Crystal record: InB4N3As2 (Cm)

This crystal was modelled from AlB4N3P2 (Cm; itself made from BN by substitution) by replacing P by As, then replacing Al by In.

Method
Structure relaxed by r2SCAN+D3(BJ) in the program VASP. Relaxed separately: rev-vdW-DF2 (VASP).

Computing times, on virtual CPUs of a shared Intel Xeon server
Method | k-points | One run
r2SCAN+D3(BJ) (VASP) | 5×5×5 | not given
r2SCAN+D3(BJ) (GPAW) | 5×5×5 | 4.2 min on 8 CPUs
rev-vdW-DF2 (VASP) | 5×5×5 | not given
r2SCAN+rVV10 (VASP) | 5×5×5 | not given
One run is the wall time to compute the 10-atom cell from scratch, at fixed geometry with those k-points, plus any analysis of its bands, orbitals and charges, which differs between methods.

A machine-learned potential finds that this structure, once disturbed, distorts and gains at least 149 meV per atom.

Structure
The crystal is monoclinic (Cm). Its primitive cell in JSON:
{"lattice_angstrom": [[4.1072, -3.4448, 0.1176], [4.1072, 3.4448, 0.1176], [-1.6204, 0.0, 4.8572]], "species": ["B", "B", "B", "B", "N", "N", "N", "In", "As", "As"], "fractional": [[0.3862, 0.3862, 0.234], [0.1721, 0.1721, 0.5155], [0.9838, 0.9838, 0.0193], [0.8609, 0.8609, 0.4715], [0.9958, 0.9958, 0.3251], [0.8556, 0.8556, 0.7565], [0.3371, 0.3371, 0.4743], [0.5914, 0.5914, 0.7413], [0.6231, 0.6231, 0.2199], [0.1941, 0.1941, 0.9094]]}

Stability
At 0 K, the machine-learned potential PET-OMAD-S+D3(BJ) finds it unstable, with imaginary vibration at the zone centre (down to 110i cm⁻¹).

Properties
Band gap (eV): r2SCAN+D3(BJ) gives 0.44, rev-vdW-DF2 gives 0.00
Formation energy (eV/atom): r2SCAN+D3(BJ) gives −0.212, rev-vdW-DF2 gives −0.132
Volume per atom (Å³): r2SCAN+D3(BJ) gives 13.88, rev-vdW-DF2 gives 13.87
Harmonic-mean electron mass (m_e): r2SCAN+D3(BJ) gives 0.468

In r2SCAN+D3(BJ) the gap is indirect; the valence edge is mainly As p. The tight-binding model GFN1-xTB has no result, as it relaxes the crystal to another structure.